Crystal record: ScSb3Te6 (R3m)

This crystal was derived from BiSb3Te6 (R3m; itself made from Sb2Te3 by substitution) by replacing Bi by Sc.

How was it computed?
PBE+D3(BJ): plane-wave DFT (VASP), gave the structure

Computing times, on virtual CPUs of a shared server
Method | k-points | One run
PBE+D3(BJ) (VASP) | 8×8×2 | 4.1 min on 2 CPUs
One run is the wall time to compute the 10-atom cell from scratch, at fixed geometry with those k-points, plus any analysis of its bands, orbitals and charges, which differs between methods.

Spin-orbit coupling is left out of the properties listed below, though the crystal holds Te.

What does the calculation predict?
Property | PBE+D3(BJ)
Band gap (eV) | 0.28
Formation energy (eV/atom) | −0.386
Volume per atom (Å³) | 30.78

Where are the atoms?
The crystal is trigonal (R3m). Its primitive cell in fractional coordinates:
a, b, c = 4.216, 4.215, 20.148 Å; α, β, γ = 96.01°, 90°, 60°
Sb 0.3011 0.3978 0.0968
Sb 0.1994 0.6011 0.4017
Sb 0.7999 0.4001 0.6003
Te 0.3909 0.2181 0.8272
Te 0.1048 0.7905 0.6858
Te 0.0027 0.9945 0.9916
Te 0.8955 0.2091 0.3136
Te 0.6061 0.7878 0.1816
Te 0.5006 0.9989 0.4983
Sc 0.699 0.6021 0.9031

Sc has 6 Te at 2.87 to 3.01 Å; Sb has 6 Te at 2.97 to 3.22 Å.